Y4InGaO (Pm)

This crystal was modelled from Y4In2O (P21/m) by replacing 50% of the In by Ga in an ordered pattern.

Method
We optimised the atoms and lattice with plane-wave r2SCAN in VASP, keeping the symmetry. We then ran GAM (VASP) on the result. For comparison we relaxed it with PBEsol (VASP) and the machine-learned potential SevenNet-l3i5.

Computing times, on virtual CPUs of a shared AMD EPYC server
Method | k-points | One run
r2SCAN (VASP) | 5×5×4 | 3.6 min on 16 CPUs
PBEsol (VASP) | 5×5×4 | 3.9 min on 8 CPUs
GAM (VASP) | 5×5×4 | 6.9 min on 4 CPUs
SevenNet-l3i5 | n/a | under 1 s on 1 CPU
One run is the wall time to compute the 14-atom cell from scratch, at fixed geometry with those k-points, plus any analysis of its bands, orbitals and charges, which differs between methods.

GAM is a nonseparable gradient functional of the Minnesota family, made for molecules, including those with transition metals. The density of states is a broadened average over interpolated bands, and can be 20% or more from the value at the Fermi level itself.

Properties
Property | r2SCAN | PBEsol | SevenNet-l3i5 | GAM
Formation energy (eV/atom) | −1.338 | −1.208 | −1.141 | n/a
Volume per atom (Å³) | 25.46 | 24.52 | 26.03 | n/a
Density of states within 0.4 eV of E_F (states/eV per atom) | 0.50 | 0.65 | n/a | 0.75

It has no band gap in r2SCAN. OFR2 in the program VASP has no result, as it failed a test of convergence.

Stability
Its r2SCAN energy of mixing from Y4In2O and Y4Ga2O in the P21/m structure is +14 meV/atom.

Structure
The crystal is monoclinic (Pm). Its primitive cell in extended XYZ format, in Å:
14
Lattice="-6.3548 0 0.0728 0 -6.8087 0 3.0886 0 8.2036" pbc="T T T"
O -1.172 -1.702 1.681
O -2.09 -5.107 6.584
Y 0.652 -1.702 2.994
Y -3.927 -5.107 5.403
Y 2.137 -1.702 7.677
Y -5.469 -5.107 0.54
Y -0.778 -3.426 6.033
Y -2.482 -3.387 2.24
Y -2.482 -0.017 2.24
Y -0.778 -6.787 6.033
In -4.331 -1.702 0.316
In -0.015 -5.107 3.445
Ga 1.033 -5.107 7.971
Ga -3.16 -1.702 4.776